Crystal record: Au2Ag2Ga (P4/mbm)

Au2Ag2Ga was built from Au2Ag2Ga (C2/c) by relaxing it anew from a structure of space group P4/mbm.

We optimised the atoms and lattice with plane-wave r2SCAN in VASP, keeping the symmetry. For comparison we relaxed it with PBEsol (Quantum ESPRESSO), the machine-learned potential SevenNet-l3i5 and SG4 (VASP).

Computing times, on virtual CPUs of a shared AMD EPYC server
Method | k-points | One run
r2SCAN (VASP) | 5×5×8 | not given
PBEsol (Quantum ESPRESSO) | 5×5×8 | 2.3 min on 8 CPUs
SG4 (VASP) | 5×5×8 | not given
SevenNet-l3i5 | n/a | under 1 s on 1 CPU
One run is the wall time to compute the 10-atom cell from scratch, at fixed geometry with those k-points, plus any analysis of its bands, orbitals and charges, which differs between methods.

A machine-learned potential finds that this structure, once disturbed, distorts and gains at least 20 meV per atom. SG4 is a GGA for solids, built on the semiclassical atom's expansion to fourth order. The density of states is a broadened average over interpolated bands, and can be 20% or more from the value at the Fermi level itself.

Method | Formation energy (eV/atom) | Volume per atom (Å³) | Density of states at E_F (states/eV per atom)
r2SCAN | −0.027 | 18.60 | 0.30
PBEsol | −0.021 | 17.92 | 0.32
SevenNet-l3i5 | −0.052 | 19.27 | n/a
SG4 | −0.014 | 17.88 | 0.32

It has no band gap in r2SCAN.

At 0 K, SevenNet-l3i5 finds it unstable against strain. In r2SCAN another structure, of space group C2/c, lies 48 meV/atom lower.

The crystal is tetragonal (P4/mbm). Its primitive cell in extended XYZ format, in Å:
10
Lattice="6.7489 0 0 0 6.7489 0 0 0 4.0833" pbc="T T T"
Ga 0 0 2.042
Ga 3.374 3.374 2.042
Ag 1.034 4.408 0
Ag 5.715 2.34 0
Ag 2.34 1.034 0
Ag 4.408 5.715 0
Au 2.368 5.742 2.042
Au 4.381 1.007 2.042
Au 1.007 2.368 2.042
Au 5.742 4.381 2.042